Relaxed structures: Ti4CN3

Films of Ti4CN3 with (11-20) faces were cut to different thicknesses. Each has the bulk's composition, and bare surfaces. Indices refer to the conventional cell of the ordered crystal (R-3m). On the cubic axes of the simpler crystal in which C and N aren't told apart, (11-20) is of the type {110}. The in-plane lattice was held at the bulk's, and all atoms relaxed.

The (11-20) surface of Ti4CN3 (R-3m), 4.5 Å film, relaxed in PBE (Quantum ESPRESSO):
24
Lattice="10.0202 0 0 -0.9084 5.1461 0 0 0 16.0185" pbc="T T F"
C 5.01 0 6.43
N 2.227 1.24 6.541
N -0.454 2.573 6.534
N 6.885 3.906 6.541
Ti 5.946 1.987 6.63
Ti 3.166 3.159 6.63
Ti 8.635 0.635 6.668
Ti 0.477 4.511 6.668
N 0 0 8.009
Ti 3.668 0.612 8.009
N 7.283 1.312 8.009
Ti 0.9 1.917 8.009
C 4.556 2.573 8.009
Ti 8.211 3.229 8.009
N 1.829 3.834 8.009
Ti 5.444 4.534 8.009
Ti 8.635 0.635 9.351
Ti 5.946 1.987 9.388
Ti 3.166 3.159 9.388
Ti 0.477 4.511 9.351
N 2.227 1.24 9.477
N -0.454 2.573 9.484
N 6.885 3.906 9.477
C 5.01 0 9.588

The (11-20) surface of Ti4CN3 (R-3m), 6.0 Å film, relaxed in PBE (Quantum ESPRESSO):
32
Lattice="10.0202 0 0 -0.9084 5.1461 0 0 0 17.5277" pbc="T T F"
C 5.01 0 6.462
N -0.454 2.573 6.547
N 2.211 1.253 6.554
N 6.901 3.893 6.554
Ti 8.657 0.628 6.691
Ti 5.949 1.949 6.659
Ti 3.162 3.197 6.659
Ti 0.455 4.518 6.691
Ti 3.653 0.631 7.916
Ti 0.9 1.926 7.924
Ti 8.211 3.22 7.924
Ti 5.459 4.515 7.916
N 0 0 7.986
N 7.293 1.303 7.964
C 4.556 2.573 7.954
N 1.819 3.843 7.964
N -0.454 2.573 9.542
C 5.01 0 9.573
Ti 8.666 0.647 9.604
N 2.273 1.27 9.564
Ti 5.913 1.942 9.612
Ti 3.199 3.204 9.612
N 6.838 3.876 9.564
Ti 0.446 4.499 9.604
Ti 0.909 1.945 10.837
Ti 8.202 3.201 10.837
Ti 3.617 0.624 10.869
Ti 5.495 4.522 10.869
N 0 0 10.981
N 7.355 1.32 10.974
N 1.757 3.826 10.974
C 4.556 2.573 11.066

The (11-20) surface of Ti4CN3 (R-3m), 7.5 Å film, relaxed in PBE (Quantum ESPRESSO):
40
Lattice="10.0202 0 0 -0.9084 5.1461 0 0 0 19.037" pbc="T T F"
C 5.01 0 6.457
N 2.22 1.258 6.562
N -0.454 2.573 6.569
N 6.891 3.888 6.562
Ti 8.649 0.632 6.704
Ti 5.952 1.955 6.651
Ti 3.16 3.191 6.651
Ti 0.463 4.514 6.704
Ti 3.673 0.628 7.944
Ti 0.914 1.915 7.917
Ti 8.198 3.232 7.917
Ti 5.439 4.518 7.944
N 0 0 7.996
N 7.298 1.302 7.983
C 4.556 2.573 7.961
N 1.814 3.844 7.983
C 5.01 0 9.518
Ti 8.663 0.661 9.518
N 2.254 1.271 9.518
Ti 5.924 1.944 9.518
N -0.454 2.573 9.518
Ti 3.188 3.202 9.518
N 6.858 3.875 9.518
Ti 0.449 4.485 9.518
N 0 0 11.041
Ti 3.673 0.628 11.093
N 7.298 1.302 11.054
Ti 0.914 1.915 11.12
C 4.556 2.573 11.076
Ti 8.198 3.232 11.12
N 1.814 3.844 11.054
Ti 5.439 4.518 11.093
Ti 8.649 0.632 12.333
Ti 0.463 4.514 12.333
Ti 5.952 1.955 12.386
Ti 3.16 3.191 12.386
N 2.22 1.258 12.475
N -0.454 2.573 12.468
N 6.891 3.888 12.475
C 5.01 0 12.58
